Relaxed structures: TaNi2

The outermost plane of Ni on both faces of a (110) film of TaNi2 was replaced by Al, Ti or Fe. The film has 15 atoms in its cell. They relaxed, at the in-plane lattice that an earlier step gave it.

A (110) film of TaNi2, about 11 Å thick, relaxed in PBE (VASP):
15
Lattice="4.4911 0 0 -2.2456 3.9455 0 0 0 21.9822" pbc="T T F"
Ta 2.246 0 6.528
Ni 0 1.296 6.601
Ni 2.246 2.649 6.601
Ta 0 0 8.738
Ni 2.246 1.286 8.73
Ni 0 2.659 8.73
Ta 2.246 0 10.991
Ni 0 1.318 10.991
Ni 2.246 2.627 10.991
Ta 0 0 13.244
Ni 2.246 1.286 13.252
Ni 0 2.659 13.252
Ni 0 1.296 15.382
Ni 2.246 2.649 15.382
Ta 2.246 0 15.454

A (110) film of TaNi2, about 11 Å thick, with Al for the outermost Ni, relaxed in PBE (VASP):
15
Lattice="4.4911 0 0 -2.2456 3.9455 0 0 0 21.9265" pbc="T T F"
Al 0 1.292 5.773
Al 2.246 2.653 5.773
Ta 2.246 0 6.711
Ta 0 0 8.651
Ni 2.246 1.365 8.782
Ni 0 2.58 8.782
Ta 2.246 0 10.963
Ni 0 1.284 10.963
Ni 2.246 2.661 10.963
Ni 2.246 1.365 13.144
Ni 0 2.58 13.144
Ta 0 0 13.276
Ta 2.246 0 15.215
Al 0 1.292 16.153
Al 2.246 2.653 16.153

A (110) film of TaNi2, about 11 Å thick, with Ti for the outermost Ni, relaxed in PBE (VASP):
15
Lattice="4.4911 0 0 -2.2456 3.9455 0 0 0 21.9265" pbc="T T F"
Ti 0 1.311 5.999
Ti 2.246 2.635 5.999
Ta 2.246 0 6.58
Ta 0 0 8.701
Ni 2.246 1.353 8.739
Ni 0 2.593 8.739
Ta 2.246 0 10.963
Ni 0 1.297 10.963
Ni 2.246 2.649 10.963
Ta 0 0 13.226
Ni 2.246 1.353 13.188
Ni 0 2.593 13.188
Ta 2.246 0 15.347
Ti 0 1.311 15.928
Ti 2.246 2.635 15.928

A (110) film of TaNi2, about 11 Å thick, with Fe for the outermost Ni, spin-polarized, relaxed in PBE (VASP):
15
Lattice="4.4911 0 0 -2.2456 3.9455 0 0 0 21.9265" pbc="T T F"
Ta 2.246 0 6.45
Fe 0 1.319 6.538
Fe 2.246 2.626 6.538
Ta 0 0 8.705
Ni 2.246 1.288 8.7
Ni 0 2.658 8.7
Ta 2.246 0 10.963
Ni 0 1.322 10.963
Ni 2.246 2.623 10.963
Ta 0 0 13.222
Ni 2.246 1.288 13.226
Ni 0 2.658 13.226
Fe 0 1.319 15.389
Fe 2.246 2.626 15.389
Ta 2.246 0 15.477
